Relaxed structures: BaAg2Sn3

In BaAg2Sn3, every Ba atom was replaced by Ca or Sr. Each began in the structure of BaAg2Sn3, and the atoms and the lattice relaxed within its symmetry.

BaAg2Sn3 (P6/mmm), relaxed in PBEsol (our DFT code):
{"group": "P6/mmm", "cell": {"a": 6.35, "c": 4.489}, "sites": [["Ag", "2c", "1/3", "2/3", 0], ["Ba", "1a", 0, 0, 0], ["Sn", "3g", 0, 0.5, 0.5]]}

BaAg2Sn3 (P6/mmm), relaxed in MS-PBEl (VASP):
{"group": "P6/mmm", "cell": {"a": 6.423, "c": 4.518}, "sites": [["Ag", "2c", "1/3", "2/3", 0], ["Ba", "1a", 0, 0, 0], ["Sn", "3g", 0, 0.5, 0.5]]}

BaAg2Sn3 (P6/mmm), relaxed in HSEsol (our DFT code):
{"group": "P6/mmm", "cell": {"a": 6.24, "c": 4.626}, "sites": [["Ag", "2c", "1/3", "2/3", 0], ["Ba", "1a", 0, 0, 0], ["Sn", "3g", 0, 0.5, 0.5]]}

BaAg2Sn3 (P6/mmm), relaxed in BLYP (SIESTA):
{"group": "P6/mmm", "cell": {"a": 6.715, "c": 4.694}, "sites": [["Ag", "2c", "1/3", "2/3", 0], ["Ba", "1a", 0, 0, 0], ["Sn", "3g", 0, 0.5, 0.5]]}

CaAg2Sn3 (P6/mmm), unstable to distortion according to a learned potential, relaxed in MS-PBEl (VASP):
{"group": "P6/mmm", "cell": {"a": 6.304, "c": 4.497}, "sites": [["Ag", "2c", "1/3", "2/3", 0], ["Ca", "1a", 0, 0, 0], ["Sn", "3g", 0, 0.5, 0.5]]}

CaAg2Sn3 (P6/mmm), unstable to distortion according to a learned potential, relaxed in r2SCAN (VASP):
{"group": "P6/mmm", "cell": {"a": 6.292, "c": 4.52}, "sites": [["Ag", "2c", "1/3", "2/3", 0], ["Ca", "1a", 0, 0, 0], ["Sn", "3g", 0, 0.5, 0.5]]}

CaAg2Sn3 (P6/mmm), unstable to distortion according to a learned potential, relaxed in HSEsol (our DFT code):
{"group": "P6/mmm", "cell": {"a": 6.125, "c": 4.601}, "sites": [["Ag", "2c", "1/3", "2/3", 0], ["Ca", "1a", 0, 0, 0], ["Sn", "3g", 0, 0.5, 0.5]]}

CaAg2Sn3 (P6/mmm), unstable to distortion according to a learned potential, relaxed in HSE06 (our DFT code):
{"group": "P6/mmm", "cell": {"a": 6.19, "c": 4.674}, "sites": [["Ag", "2c", "1/3", "2/3", 0], ["Ca", "1a", 0, 0, 0], ["Sn", "3g", 0, 0.5, 0.5]]}

CaAg2Sn3 (P6/mmm), unstable to distortion according to a learned potential, relaxed in BLYP (SIESTA):
{"group": "P6/mmm", "cell": {"a": 6.545, "c": 4.669}, "sites": [["Ag", "2c", "1/3", "2/3", 0], ["Ca", "1a", 0, 0, 0], ["Sn", "3g", 0, 0.5, 0.5]]}

SrAg2Sn3 (P6/mmm), unstable to distortion according to a learned potential, relaxed in MS-PBEl (VASP):
{"group": "P6/mmm", "cell": {"a": 6.377, "c": 4.497}, "sites": [["Ag", "2c", "1/3", "2/3", 0], ["Sn", "3g", 0, 0.5, 0.5], ["Sr", "1a", 0, 0, 0]]}

SrAg2Sn3 (P6/mmm), unstable to distortion according to a learned potential, relaxed in r2SCAN (VASP):
{"group": "P6/mmm", "cell": {"a": 6.367, "c": 4.518}, "sites": [["Ag", "2c", "1/3", "2/3", 0], ["Sn", "3g", 0, 0.5, 0.5], ["Sr", "1a", 0, 0, 0]]}

SrAg2Sn3 (P6/mmm), unstable to distortion according to a learned potential, relaxed in HSEsol (our DFT code):
{"group": "P6/mmm", "cell": {"a": 6.176, "c": 4.615}, "sites": [["Ag", "2c", "1/3", "2/3", 0], ["Sn", "3g", 0, 0.5, 0.5], ["Sr", "1a", 0, 0, 0]]}

SrAg2Sn3 (P6/mmm), unstable to distortion according to a learned potential, relaxed in HSE06 (our DFT code):
{"group": "P6/mmm", "cell": {"a": 6.247, "c": 4.686}, "sites": [["Ag", "2c", "1/3", "2/3", 0], ["Sn", "3g", 0, 0.5, 0.5], ["Sr", "1a", 0, 0, 0]]}

SrAg2Sn3 (P6/mmm), unstable to distortion according to a learned potential, relaxed in BLYP (SIESTA):
{"group": "P6/mmm", "cell": {"a": 6.626, "c": 4.678}, "sites": [["Ag", "2c", "1/3", "2/3", 0], ["Sn", "3g", 0, 0.5, 0.5], ["Sr", "1a", 0, 0, 0]]}

CaAg2Sn3 (P6/mmm), held on the lattice of BaAg2Sn3, relaxed in PBEsol (our DFT code):
{"group": "P6/mmm", "cell": {"a": 6.35, "c": 4.489}, "sites": [["Ag", "2c", "1/3", "2/3", 0], ["Ca", "1a", 0, 0, 0], ["Sn", "3g", 0, 0.5, 0.5]]}

CaAg2Sn3 (P6/mmm), held on the lattice of BaAg2Sn3, relaxed in MS-PBEl (VASP):
{"group": "P6/mmm", "cell": {"a": 6.423, "c": 4.518}, "sites": [["Ag", "2c", "1/3", "2/3", 0], ["Ca", "1a", 0, 0, 0], ["Sn", "3g", 0, 0.5, 0.5]]}

CaAg2Sn3 (P6/mmm), held on the lattice of BaAg2Sn3, relaxed in r2SCAN (VASP):
{"group": "P6/mmm", "cell": {"a": 6.426, "c": 4.539}, "sites": [["Ag", "2c", "1/3", "2/3", 0], ["Ca", "1a", 0, 0, 0], ["Sn", "3g", 0, 0.5, 0.5]]}

CaAg2Sn3 (P6/mmm), held on the lattice of BaAg2Sn3, relaxed in HSEsol (our DFT code):
{"group": "P6/mmm", "cell": {"a": 6.239, "c": 4.628}, "sites": [["Ag", "2c", "1/3", "2/3", 0], ["Ca", "1a", 0, 0, 0], ["Sn", "3g", 0, 0.5, 0.5]]}

CaAg2Sn3 (P6/mmm), held on the lattice of BaAg2Sn3, relaxed in HSE06 (our DFT code):
{"group": "P6/mmm", "cell": {"a": 6.317, "c": 4.7}, "sites": [["Ag", "2c", "1/3", "2/3", 0], ["Ca", "1a", 0, 0, 0], ["Sn", "3g", 0, 0.5, 0.5]]}

CaAg2Sn3 (P6/mmm), held on the lattice of BaAg2Sn3, relaxed in BLYP (SIESTA):
{"group": "P6/mmm", "cell": {"a": 6.715, "c": 4.694}, "sites": [["Ag", "2c", "1/3", "2/3", 0], ["Ca", "1a", 0, 0, 0], ["Sn", "3g", 0, 0.5, 0.5]]}
